Relaxed structures: Pt2Ag3

Films of Pt2Ag3 with (101) faces were cut to different thicknesses. Each has the bulk's composition, and bare surfaces. Indices refer to the conventional cell of the ordered crystal (I4/mmm). On the cubic axes of the simpler crystal in which Ag and Pt aren't told apart, (101) is of the type {551}. The in-plane lattice was held at the bulk's, and all atoms relaxed.

Pt2Ag3 (I4/mmm), relaxed in r2SCAN:
{"group": "I4/mmm", "cell": {"a": 2.798, "c": 20.833}, "sites": [["Ag", "2a", 0, 0, 0], ["Ag", "4e", 0, 0, 0.1985], ["Pt", "4e", 0, 0, 0.4001]]}

The (101) surface of Pt2Ag3 (I4/mmm), 5.5 Å film, relaxed in r2SCAN:
10
Lattice="2.7985 0 0 -1.3993 10.5102 0 0 0 17.9526" pbc="T T F"
Pt 1.399 1.712 6.643
Ag 1.399 6.146 7.2
Ag 1.399 9.941 7.465
Ag 0 3.786 7.94
Pt 0 7.932 8.773
Pt 1.399 1.449 9.18
Ag 1.399 5.596 10.012
Ag 1.399 9.95 10.487
Ag 0 3.235 10.753
Pt 0 7.67 11.309

The (101) surface of Pt2Ag3 (I4/mmm), 5.5 Å film, relaxed in PBEsol:
10
Lattice="2.7762 0 0 -1.3881 10.3739 0 0 0 17.9526" pbc="T T F"
Pt 1.388 1.708 6.647
Ag 1.388 6.063 7.208
Ag 1.388 9.834 7.489
Ag 0 3.735 7.972
Pt 0 7.834 8.768
Pt 1.388 1.425 9.185
Ag 1.388 5.525 9.98
Ag 1.388 9.8 10.464
Ag 0 3.197 10.744
Pt 0 7.551 11.306

The (101) surface of Pt2Ag3 (I4/mmm), 8.3 Å film, relaxed in r2SCAN:
15
Lattice="2.7985 0 0 -1.3993 10.5102 0 0 0 20.7038" pbc="T T F"
Pt 1.399 1.697 6.734
Ag 1.399 6.15 7.054
Ag 1.399 9.931 7.477
Ag 0 3.784 7.966
Pt 0 7.865 8.741
Pt 1.399 1.524 9.3
Ag 1.399 5.605 9.804
Ag 1.399 9.758 10.352
Ag 0 3.4 10.899
Pt 0 7.481 11.404
Pt 1.399 1.14 11.963
Ag 1.399 5.221 12.738
Ag 1.399 9.584 13.227
Ag 0 2.855 13.65
Pt 0 7.308 13.969

The (101) surface of Pt2Ag3 (I4/mmm), 8.3 Å film, relaxed in PBEsol:
15
Lattice="2.7762 0 0 -1.3881 10.3739 0 0 0 20.7038" pbc="T T F"
Pt 1.388 1.696 6.742
Ag 1.388 6.06 7.089
Ag 1.388 9.826 7.516
Ag 0 3.738 8.008
Pt 0 7.769 8.752
Pt 1.388 1.498 9.298
Ag 1.388 5.536 9.813
Ag 1.388 9.631 10.352
Ag 0 3.352 10.891
Pt 0 7.39 11.406
Pt 1.388 1.119 11.952
Ag 1.388 5.15 12.695
Ag 1.388 9.436 13.188
Ag 0 2.828 13.615
Pt 0 7.192 13.962

The (101) surface of Pt2Ag3 (I4/mmm), 11.0 Å film, relaxed in r2SCAN:
20
Lattice="2.7985 0 0 -1.3993 10.5102 0 0 0 23.4551" pbc="T T F"
Pt 1.399 1.708 6.73
Ag 1.399 6.14 7.039
Ag 1.399 9.943 7.47
Ag 0 3.783 7.96
Pt 0 7.867 8.707
Pt 1.399 1.5 9.31
Ag 1.399 5.638 9.787
Ag 1.399 9.739 10.33
Ag 0 3.38 10.87
Pt 0 7.486 11.483
Pt 1.399 1.143 11.973
Ag 1.399 5.248 12.585
Ag 1.399 9.4 13.125
Ag 0 2.99 13.668
Pt 0 7.128 14.146
Pt 1.399 0.762 14.748
Ag 1.399 4.846 15.495
Ag 1.399 9.196 15.986
Ag 0 2.488 16.416
Pt 0 6.921 16.725

The (101) surface of Pt2Ag3 (I4/mmm), 11.0 Å film, relaxed in PBEsol:
20
Lattice="2.7762 0 0 -1.3881 10.3739 0 0 0 23.4551" pbc="T T F"
Pt 1.388 1.705 6.748
Ag 1.388 6.059 7.085
Ag 1.388 9.837 7.523
Ag 0 3.74 8.007
Pt 0 7.774 8.737
Pt 1.388 1.483 9.316
Ag 1.388 5.563 9.801
Ag 1.388 9.619 10.347
Ag 0 3.339 10.879
Pt 0 7.388 11.482
Pt 1.388 1.129 11.973
Ag 1.388 5.178 12.576
Ag 1.388 9.271 13.108
Ag 0 2.953 13.654
Pt 0 7.034 14.139
Pt 1.388 0.742 14.718
Ag 1.388 4.777 15.448
Ag 1.388 9.054 15.932
Ag 0 2.457 16.37
Pt 0 6.812 16.707
